Mg2GaAl2InO8 (Cm)

This crystal was built from Mg2GaAl3O8 (R3m; itself made from MgAl2O4 by substitution) by replacing 33.3% of the Al by In in an ordered pattern.

VASP relaxed the cell in HSE06, with PBE PAW potentials (O, Mg, Al, Ga_d, In_d), a 520 eV cutoff, Gaussian smearing of 0.02 eV, 25% exact exchange screened at 0.2 1/Å, and energies, forces and stresses corrected to twice the k-points along each axis by r2SCAN's change. A copy was also relaxed with r2SCAN (VASP).

Computing times, on virtual CPUs of a shared AMD EPYC server
Method | k-points | One run
HSE06 (VASP) | 2×2×2 | 5.1 min on 4 CPUs
r2SCAN (VASP) | 6×6×6 | 3.4 min on 6 CPUs
LAK (VASP) | 6×6×6 | 5.5 min on 4 CPUs
RS-DDH (VASP) | 3×3×3 | 4.4 min on 16 CPUs
HSE06+BSE (VASP) | 5×5×5 | 26 min on 16 CPUs
One run is the wall time to compute the 14-atom cell from scratch, at fixed geometry with those k-points, plus any analysis of its bands, orbitals and charges, which differs between methods. One run of RS-DDH (VASP) leaves out the run for its permittivity. Semilocal runs correct the energies, forces and stresses of HSE06 (VASP) for a coarse k-mesh, and a single run's time leaves them out. The time of a method with +BSE in its name includes its semilocal bands and screening, but not the run whose gap it borrows.

Optical values are for the mean permittivity over polarisations, from direct transitions, broadened by 0.1 eV or more, and lack excitons, local fields and phonons. They have a k-mesh of their own (10×10×10), which can leave them a few per cent off. For HSE06 they come from its own bands, often on a coarser mesh. The onset of absorption is not the band gap. In tests on known crystals, it was typically 23% too low in PBEsol and 8% too low in r2SCAN, but 9% too high with the hybrid HSE06. The HSE06 k-mesh is coarse, which can put its gap about 0.1 eV off.

Property | Method and value
Band gap (eV) | HSE06 gives 4.33, r2SCAN gives 3.22
Formation energy (eV/atom) | HSE06 gives −2.573, r2SCAN gives −2.737
Volume per atom (Å³) | HSE06 gives 10.38, r2SCAN gives 10.40
Onset of strong absorption (10 per μm), in eV | HSE06 gives 5.99, r2SCAN gives 4.88

In HSE06 the gap is indirect; the valence edge is mainly O p; the conduction edge is mainly O s and Ga s. Excitons were added by the Bethe-Salpeter equation (HSE06+BSE, in VASP), on r2SCAN bands moved rigidly to the gap of HSE06. The equation's k-mesh and limited bands can put its refractive index 5% off, or 10% near the absorption edge. HSE06's gap is often 1 to 3 eV too narrow in a wide-gap crystal, and about 1 eV in a thin film, which puts the excitons too low by as much, and an index up to 15% too high. In HSE06+BSE, the mean refractive index at 589 nm is 1.88.

At 0 K, the machine-learned potential MACE-MPA-0 finds no imaginary vibration at the zone centre. Its HSE06 energy of mixing from Mg2GaAl3O8 and Mg2GaIn3O8 in the R3m structure is +45 meV/atom.

The crystal is monoclinic (Cm). Its primitive cell in POSCAR format:
Mg2GaAl2InO8
1.0
2.9568 -4.7851 1.6816
-2.9918 -4.7902 1.7273
0.022 -4.7851 -3.4015
O Mg In Al Ga
8 2 1 2 1
Direct
0.7831 0.2164 0.2695
0.2486 0.7807 0.2486
0.2695 0.2164 0.7831
0.2536 0.2147 0.2536
0.7444 0.7786 0.7444
0.7316 0.7784 0.2261
0.7494 0.2339 0.7494
0.2261 0.7784 0.7316
0.3825 0.3694 0.3825
0.0016 0.0023 0.0016
0.0003 0.4959 0.0003
0.4868 0.002 0.0066
0.0066 0.002 0.4868
0.6159 0.631 0.6159